Computed properties of Nb2Co2GaAs (I-42d)

Nb2Co2GaAs was derived from Nb2Co2GaSb (I-42d) by replacing Sb by As.

Method
We optimised the atoms and lattice with plane-wave HSE06 in VASP, keeping the symmetry. For comparison we relaxed it with r2SCAN (VASP), the machine-learned potential MACE-MPA-0 and PBEsol (Quantum ESPRESSO).

Computing times, on virtual CPUs of a shared AMD EPYC server
Method | k-points | One run
HSE06 (VASP) | 3×3×3 | not given
PBEsol (Quantum ESPRESSO) | 6×6×6 | 8.4 min on 8 CPUs
r2SCAN (VASP) | 6×6×6 | not given
MACE-MPA-0 | n/a | under 1 s on 1 CPU
One run is the wall time to compute the 12-atom cell from scratch, at fixed geometry with those k-points, plus any analysis of its bands, orbitals and charges, which differs between methods. Semilocal runs correct the energies, forces and stresses of HSE06 (VASP) for a coarse k-mesh, and a single run's time leaves them out.

The properties listed below are for a state with no moment on Co. The HSE06 k-mesh is coarse, which can put its gap about 0.05 eV off.

Properties
Property | Method and value
Band gap (eV) | HSE06 gives 1.13, r2SCAN gives 0.93, PBEsol gives 0.73
Formation energy (eV/atom) | HSE06 gives −0.437, r2SCAN gives −0.525, MACE-MPA-0 gives −0.351, PBEsol gives −0.522
Volume per atom (Å³) | HSE06 gives 14.92, r2SCAN gives 15.18, MACE-MPA-0 gives 15.78, PBEsol gives 14.96
Bulk modulus (GPa) | MACE-MPA-0 gives 174
Harmonic-mean hole mass (m_e) | r2SCAN gives 0.43

In HSE06 the gap is direct.

Stability
At 0 K, MACE-MPA-0 finds no imaginary vibration at the zone centre.

Structure
{"space_group": "I-42d (No. 122)", "abc_angstrom": [5.63, 5.63, 11.293], "angles": [90, 90, 90], "sites": [["Co", "8d", 0.25, 0.2379, 0.375], ["Ga", "4a", 0, 0, 0], ["Nb", "8c", 0, 0, 0.2465], ["As", "4b", 0, 0, 0.5]]}